Relaxed structures: Pb2CGe

A uniaxial stress strained Pb2CGe along [1-100]. Positive strain is tensile. Indices refer to the conventional cell of the ordered crystal (P63mc). The atoms and the rest of the lattice relaxed, so that the only stress is the imposed one.

Pb2CGe (P63mc), +1.2% uniaxial strain along [1-100], relaxed in PBE (VASP):
{"group": "Cmc2_1", "cell": {"a": 4.09, "b": 7.205, "c": 14.146}, "sites": [["C", "4a", 0, 0.3308, 0.2503], ["Ge", "4a", 0, 0.0005, 0.9937], ["Pb", "4a", 0, 0.0013, 0.7954], ["Pb", "4a", 0, 0.3307, 0.0847]]}

Pb2CGe (P63mc), +2.4% uniaxial strain along [1-100], relaxed in PBE (VASP):
{"group": "Cmc2_1", "cell": {"a": 4.068, "b": 7.291, "c": 14.111}, "sites": [["C", "4a", 0, 0.3285, 0.2504], ["Ge", "4a", 0, 0.0013, 0.994], ["Pb", "4a", 0, 0.0026, 0.7952], ["Pb", "4a", 0, 0.3284, 0.0844]]}

Pb2CGe (P63mc), +3.6% uniaxial strain along [1-100], relaxed in PBE (VASP):
{"group": "Cmc2_1", "cell": {"a": 4.046, "b": 7.376, "c": 14.081}, "sites": [["C", "4a", 0, 0.3263, 0.2505], ["Ge", "4a", 0, 0.0022, 0.9942], ["Pb", "4a", 0, 0.004, 0.7951], ["Pb", "4a", 0, 0.3263, 0.0842]]}

Pb2CGe (P63mc), +3.6% uniaxial strain along [1-100], other dimensions held, relaxed in PBE (VASP):
{"group": "Cmc2_1", "cell": {"a": 4.111, "b": 7.376, "c": 14.189}, "sites": [["C", "4a", 0, 0.3289, 0.2501], ["Ge", "4a", 0, 0.002, 0.9946], ["Pb", "4a", 0, 0.0026, 0.7951], ["Pb", "4a", 0, 0.3291, 0.0842]]}
